Relaxed structures: Sn3CuO4

The amount of As in a sheet of Sn3CuO4 was varied, by putting it in place of one O atom (next to 1 Cu) in cells of 32, 16 and 8 atoms. In each cell the atoms and the in-plane lattice relaxed.

A sheet of Sn3CuO4, relaxed in r2SCAN+D3(BJ):
8
Lattice="0 -7.2691 0 3.8962 0 0 0 0 15.4194" pbc="T T F"
Sn 0 -5.526 6.512
Sn 0 -1.743 6.512
O 1.948 -5.499 7.612
O 1.948 -1.771 7.612
O 0 -3.635 7.683
O 0 0 7.827
Cu 1.948 -3.635 7.9
Sn 1.948 0 8.927

As substituting for O (next to 1 Cu) in a sheet of Sn3CuO4, 6.25% As, relaxed in r2SCAN:
32
Lattice="7.6196 7.639 0 -7.6196 7.639 0 0 0 15.4194" pbc="T T F"
Sn -0.251 1.782 6.421
Sn 0.031 5.64 6.433
Sn 3.779 5.64 6.433
Sn -3.675 5.927 6.392
Sn -3.559 9.421 6.421
Sn -0.135 13.566 6.392
Sn 0.239 9.565 6.819
Sn 3.571 9.565 6.819
O -5.715 6.145 7.263
O -5.715 9.351 7.264
O -0.041 3.606 7.577
O -3.873 4.181 7.643
O 1.905 5.417 7.63
O -1.754 5.709 7.632
O 5.563 5.709 7.632
O -3.769 11.244 7.577
O 0.063 11.82 7.643
Cu 1.905 3.542 7.717
O 0.191 7.444 7.668
O 3.619 7.444 7.668
O -3.586 7.685 7.729
O 7.396 7.685 7.729
O -1.672 9.56 7.752
O 5.482 9.56 7.752
Cu -1.956 3.841 7.931
Cu -1.854 11.48 7.931
Cu 1.905 11.97 8.042
Sn -5.715 7.735 8.677
Sn 1.905 7.133 8.934
Sn -1.746 7.582 8.884
Sn 5.556 7.582 8.884
As 1.905 9.918 9.046

As substituting for O (next to 1 Cu) in a sheet of Sn3CuO4, 6.25% As, relaxed in PBEsol:
32
Lattice="7.597 7.6696 0 -7.597 7.6696 0 0 0 15.4194" pbc="T T F"
Sn -0.255 1.771 6.439
Sn 0.029 5.618 6.419
Sn 3.769 5.618 6.419
Sn -3.641 5.973 6.415
Sn -3.543 9.441 6.439
Sn -0.158 13.642 6.415
Sn 0.247 9.636 6.786
Sn 3.552 9.636 6.786
O -5.698 6.175 7.273
O -5.698 9.384 7.285
O -0.041 3.606 7.587
O -3.86 4.193 7.637
O 1.899 5.422 7.635
O 0.195 7.485 7.583
O 3.603 7.485 7.583
O -3.757 11.275 7.587
O 0.062 11.862 7.637
Cu 1.899 3.545 7.727
O -1.732 5.714 7.667
O 5.531 5.714 7.667
O -3.559 7.714 7.78
O 7.357 7.714 7.78
O -1.658 9.612 7.756
O 5.457 9.612 7.756
Cu -1.95 3.85 7.936
Cu -1.848 11.52 7.936
Cu 1.899 12.025 8.03
Sn -5.698 7.76 8.71
Sn 1.899 7.207 8.868
Sn -1.683 7.625 8.885
Sn 5.482 7.625 8.885
As 1.899 9.967 9.03

As substituting for O (next to 1 Cu) in a sheet of Sn3CuO4, 12.5% As, relaxed in r2SCAN:
16
Lattice="-7.3831 0 0 3.6915 -8.1985 0 0 0 15.4194" pbc="T T F"
Sn -3.702 -2.01 6.313
Sn 0.011 -2.01 6.313
Sn -3.769 -6.176 6.742
Sn 0.078 -6.176 6.742
O -3.73 -3.966 7.474
O 0.038 -3.966 7.474
O -1.846 -2.165 7.506
O -5.537 -1.928 7.485
O -3.621 -0.17 7.565
O -0.071 -0.17 7.565
O -1.846 -6.121 7.743
Cu -1.846 -4.069 7.816
Cu -5.537 -3.811 8.012
Sn -5.537 -0.119 8.737
Sn -1.846 -0.435 8.779
As 1.846 -5.899 8.903

As substituting for O (next to 1 Cu) in a sheet of Sn3CuO4, 12.5% As, relaxed in PBEsol:
16
Lattice="-7.3303 0 0 3.6652 -8.2713 0 0 0 15.4194" pbc="T T F"
Sn -3.673 -2.055 6.329
Sn 0.008 -2.055 6.329
Sn -3.759 -6.214 6.728
Sn 0.094 -6.214 6.728
O -3.706 -4.024 7.482
O 0.041 -4.024 7.482
O -5.498 -1.959 7.531
O -3.591 -0.159 7.511
O -0.074 -0.159 7.511
O -1.833 -2.204 7.561
O -1.833 -6.163 7.739
Cu -1.833 -4.119 7.832
Cu -5.498 -3.852 8.033
Sn -1.833 -0.395 8.749
Sn -5.498 -0.082 8.713
As 1.833 -5.95 8.914

As substituting for O (next to 1 Cu) in a sheet of Sn3CuO4, 25% As, relaxed in r2SCAN:
8
Lattice="0 -8.6504 0 3.563 0 0 0 0 15.4194" pbc="T T F"
Sn 0 -2.122 6.188
Sn 0 -6.59 6.757
O 0 -4.124 7.303
O 1.781 -2.17 7.411
O 0 -0.197 7.484
Cu 1.781 -4.093 7.839
Sn 1.781 -0.469 8.73
As 1.781 -6.187 8.872

As substituting for O (next to 1 Cu) in a sheet of Sn3CuO4, 25% As, relaxed in PBEsol:
8
Lattice="0 -8.7218 0 3.5134 0 0 0 0 15.4194" pbc="T T F"
Sn 0 -2.157 6.205
Sn 0 -6.588 6.739
O 0 -4.214 7.29
O 0 -0.184 7.412
O 1.757 -2.215 7.477
Cu 1.757 -4.149 7.872
Sn 1.757 -0.414 8.695
As 1.757 -6.245 8.894

As substituting for O (next to 1 Cu) in a sheet of Sn3CuO4, 25% As, relaxed in r2SCAN+D3(BJ):
8
Lattice="0 -8.6176 0 3.5508 0 0 0 0 15.4194" pbc="T T F"
Sn 0 -2.107 6.183
Sn 0 -6.558 6.755
O 0 -4.116 7.294
O 1.775 -2.162 7.409
O 0 -0.195 7.486
Cu 1.775 -4.079 7.843
Sn 1.775 -0.469 8.736
As 1.775 -6.167 8.878
